Computed properties of Nb3Ti3Ge2Si (P-62m)

Nb3Ti3Ge2Si was modelled from Zr3Ti3Ge2Si (P-62m) by replacing Zr by Nb.

Method
The geometry is from r2SCAN (500 eV cutoff) under symmetry constraints. Values from the hybrid HSE06, PBEsol and the machine-learned potential PET-OMat-S follow a separate relaxation.

Computing times, on virtual CPUs of a shared AMD EPYC server
Method | k-points | One run
r2SCAN | 5×5×8 | 40 s on 1 CPU
PBEsol | 5×5×8 | 20 s on 1 CPU
r2SCAN+D3(BJ)+SOC | 5×5×8 | 1.9 min on 1 CPU
HSE06 | 5×5×8 | 73 s on 4 CPUs
PET-OMat-S | n/a | under 1 s on 1 CPU
One run is the wall time to compute the 9-atom cell from scratch, at fixed geometry with those k-points, plus any analysis of its bands, orbitals and charges, which differs between methods.

HSE06 tends to make a metal's bands too wide and its moments too large, so a GGA is often nearer to measurement. The density of states is a broadened average over interpolated bands, and can be 20% or more from the value at the Fermi level itself.

Structure
Hexagonal, P-62m (No. 189), with a = 6.839 Å, c = 3.606 Å
Si 1a (0, 0, 0)
Ti 3g (0, 0.7504, 1/2)
Ge 2d (1/3, 2/3, 1/2)
Nb 3f (0, 0.4110, 0)

Properties
Property | Method and value
Formation energy (eV/atom) | r2SCAN gives −0.669, HSE06 gives −0.718, PBEsol gives −0.666, PET-OMat-S gives −0.632
Volume per atom (Å³) | r2SCAN gives 16.23, HSE06 gives 16.04, PBEsol gives 15.88, PET-OMat-S gives 16.40
Bulk modulus (GPa) | PBEsol gives 176, PET-OMat-S gives 160
Density of states at E_F (states/eV per atom) | r2SCAN gives 0.71, HSE06 gives 0.39, PBEsol gives 0.77
Shear modulus (GPa) | PBEsol gives 89, PET-OMat-S gives 85
Debye temperature from elasticity (K) | PBEsol gives 474, PET-OMat-S gives 464
Highest phonon at Γ (cm⁻¹) | PBEsol gives 488, PET-OMat-S gives 462

It has no band gap in r2SCAN, and the states at the Fermi level are mainly Ti d and Nb d. It has none in HSE06 either.

Stability
At 0 K, r2SCAN finds no imaginary vibration in a supercell of 144 atoms.